Relaxed structures: NiAl3

Films of NiAl3 with (11-20) faces were cut to different thicknesses. Each has the bulk's composition, and bare surfaces. Indices refer to the conventional cell of the ordered crystal (R-3m). On the cubic axes of the simpler crystal in which Al and Ni aren't told apart, (11-20) is of the type {110}. The in-plane lattice was held at the bulk's, and all atoms relaxed.

The (11-20) surface of NiAl3 (R-3m), 4.3 Å film, relaxed in PBE (VASP):
12
Lattice="8.3771 0 0 -0.9784 4.8613 0 0 0 15.863" pbc="T T F"
Al 2.095 1.287 6.469
Al -0.489 2.431 6.479
Al 5.304 3.575 6.469
Ni 4.189 0 6.673
Al 0 0 7.931
Al 5.835 1.188 7.931
Ni 3.699 2.431 7.931
Al 1.564 3.674 7.931
Ni 4.189 0 9.19
Al 2.095 1.287 9.394
Al -0.489 2.431 9.384
Al 5.304 3.575 9.394

The (11-20) surface of NiAl3 (R-3m), 4.3 Å film, relaxed in PBEsol (SIESTA):
12
Lattice="8.3676 0.021 0 -0.9652 4.7953 0 0 0 15.863" pbc="T T F"
Al 2.102 1.274 6.456
Al -0.483 2.398 6.462
Al 5.3 3.543 6.456
Ni 4.184 0.01 6.715
Al 0 0 7.931
Al 5.848 1.196 7.931
Ni 3.701 2.408 7.931
Al 1.554 3.62 7.931
Ni 4.184 0.01 9.148
Al 2.102 1.274 9.407
Al -0.483 2.398 9.401
Al 5.3 3.543 9.407

The (11-20) surface of NiAl3 (R-3m), 5.7 Å film, relaxed in PBE (VASP):
16
Lattice="8.3771 0 0 -0.9784 4.8613 0 0 0 17.2944" pbc="T T F"
Al 2.081 1.263 6.491
Al -0.489 2.431 6.47
Al 5.318 3.598 6.491
Ni 4.189 0 6.824
Ni 3.699 2.431 7.839
Al 0 0 7.873
Al 5.841 1.226 7.936
Al 1.557 3.635 7.936
Al 2.046 1.204 9.359
Al -0.489 2.431 9.421
Al 5.352 3.657 9.359
Ni 4.189 0 9.455
Ni 3.699 2.431 10.471
Al 0 0 10.824
Al 5.807 1.167 10.804
Al 1.592 3.694 10.804

The (11-20) surface of NiAl3 (R-3m), 7.2 Å film, relaxed in PBE (VASP):
20
Lattice="8.3771 0 0 -0.9784 4.8613 0 0 0 18.7259" pbc="T T F"
Al 2.088 1.246 6.515
Al -0.489 2.431 6.534
Al 5.311 3.615 6.515
Ni 4.189 0 6.799
Al 0 0 7.902
Al 5.846 1.209 7.923
Ni 3.699 2.431 7.918
Al 1.552 3.652 7.923
Ni 4.189 0 9.363
Al 2.075 1.223 9.363
Al -0.489 2.431 9.363
Al 5.323 3.638 9.363
Al 0 0 10.824
Al 5.846 1.209 10.803
Ni 3.699 2.431 10.808
Al 1.552 3.652 10.803
Ni 4.189 0 11.926
Al 2.088 1.246 12.211
Al -0.489 2.431 12.192
Al 5.311 3.615 12.211

The (11-20) surface of NiAl3 (R-3m), 7.2 Å film, relaxed in PBEsol (SIESTA):
20
Lattice="8.3676 0.021 0 -0.9652 4.7953 0 0 0 18.7259" pbc="T T F"
Al 2.112 1.242 6.515
Al -0.483 2.398 6.537
Al 5.29 3.574 6.515
Ni 4.184 0.01 6.871
Al 0 0 7.909
Al 5.851 1.217 7.945
Al 1.551 3.599 7.945
Ni 3.701 2.408 7.961
Ni 4.184 0.01 9.363
Al 2.07 1.2 9.363
Al -0.483 2.398 9.363
Al 5.332 3.616 9.363
Al 0 0 10.817
Al 5.851 1.217 10.781
Ni 3.701 2.408 10.765
Al 1.551 3.599 10.781
Ni 4.184 0.01 11.855
Al 2.112 1.242 12.211
Al -0.483 2.398 12.189
Al 5.29 3.574 12.211

The (11-20) surface of NiAl3 (R-3m), 8.6 Å film, relaxed in PBE (VASP):
24
Lattice="8.3771 0 0 -0.9784 4.8613 0 0 0 20.1574" pbc="T T F"
Al 2.13 1.249 6.515
Al 5.269 3.613 6.515
Al -0.489 2.431 6.58
Ni 4.189 0 6.829
Al 0 0 7.87
Al 5.83 1.218 7.943
Al 1.569 3.643 7.943
Ni 3.699 2.431 7.955
Ni 4.189 0 9.431
Al 2.071 1.217 9.357
Al -0.489 2.431 9.402
Al 5.328 3.644 9.357
Ni 3.699 2.431 10.726
Al 0 0 10.755
Al 5.817 1.214 10.801
Al 1.582 3.648 10.801
Ni 4.189 0 12.202
Al 2.058 1.212 12.214
Al 5.341 3.649 12.214
Al -0.489 2.431 12.288
Ni 3.699 2.431 13.329
Al 0 0 13.578
Al 5.758 1.182 13.642
Al 1.641 3.679 13.642

The (11-20) surface of NiAl3 (R-3m), 8.6 Å film, relaxed in PBEsol (SIESTA):
24
Lattice="8.3676 0.021 0 -0.9652 4.7953 0 0 0 20.1574" pbc="T T F"
Al 2.147 1.239 6.526
Al 5.256 3.577 6.526
Al -0.483 2.398 6.584
Ni 4.184 0.01 6.928
Al 0 0 7.89
Al 5.84 1.229 7.979
Ni 3.701 2.408 8.003
Al 1.562 3.587 7.979
Al 2.066 1.194 9.359
Al -0.483 2.398 9.409
Al 5.336 3.622 9.359
Ni 4.184 0.01 9.46
Al 0 0 10.749
Ni 3.701 2.408 10.697
Al 5.819 1.224 10.799
Al 1.583 3.592 10.799
Ni 4.184 0.01 12.155
Al 2.045 1.19 12.178
Al 5.357 3.627 12.178
Al -0.483 2.398 12.267
Ni 3.701 2.408 13.229
Al 0 0 13.573
Al 5.738 1.18 13.632
Al 1.664 3.637 13.632
